Orthorhombic MgCu2SnSe4 from first principles

The starting structure is a calculated one from the Open Quantum Materials Database.

Method
The geometry is from r2SCAN (our DFT code, 500 eV cutoff) under symmetry constraints. Single-point runs followed with the hybrid HSE06 (VASP). Values from PBEsol (our DFT code) follow a separate relaxation.

Computing times, on virtual CPUs of a shared AMD EPYC server
Method | k-points | One run
r2SCAN (our DFT code) | 3×4×4 | 88 s on 2 CPUs
r2SCAN (GPAW) | 3×4×4 | not given
PBEsol (our DFT code) | 3×4×4 | 97 s on 1 CPU
r2SCAN+rVV10 (our DFT code) | 3×4×4 | 51 s on 2 CPUs
HSE06 (VASP) | 2×2×2 | not given
HSE06 (our DFT code) | 2×2×2 | 54 s on 2 CPUs
HISS+SOC (our DFT code) | 2×2×2 | 2.7 min on 6 CPUs
One run is the wall time to compute the 16-atom cell from scratch, at fixed geometry with those k-points, plus any analysis of its bands, orbitals and charges, which differs between methods.

Structure
The crystal is orthorhombic (Pmn21). Its primitive cell in fractional coordinates:
a, b, c = 8.171, 7.024, 6.702 Å; α, β, γ = 90°, 90°, 90°
Mg 0 0.6658 0.5036
Mg 0.5 0.3342 0.0036
Cu 0.2501 0.8298 0.9996
Cu 0.2499 0.1702 0.4996
Cu 0.7499 0.8298 0.9996
Cu 0.7501 0.1702 0.4996
Se 0 0.6802 0.1173
Se 0.5 0.3198 0.6173
Se 0 0.3149 0.6175
Se 0.5 0.6851 0.1175
Se 0.2505 0.8505 0.6395
Se 0.2495 0.1495 0.1395
Se 0.7495 0.8505 0.6395
Se 0.7505 0.1495 0.1395
Sn 0 0.3306 0.0026
Sn 0.5 0.6694 0.5026

Properties
Band gap (eV): r2SCAN gives 0.29, HSE06 gives 1.06, PBEsol gives 0.00
Formation energy (eV/atom): r2SCAN gives −0.610, PBEsol gives −0.482
Volume per atom (Å³): r2SCAN gives 24.04, PBEsol gives 23.62
Bulk modulus (GPa): PBEsol gives 60
Shear modulus (GPa): PBEsol gives 20

The r2SCAN gap is so narrow that the bands may be crossed or inverted. The hybrid HISS+SOC in our DFT code disagrees on the band gap, giving 1.39 eV.

Stability
At 0 K, PBEsol finds no imaginary vibration at the zone centre.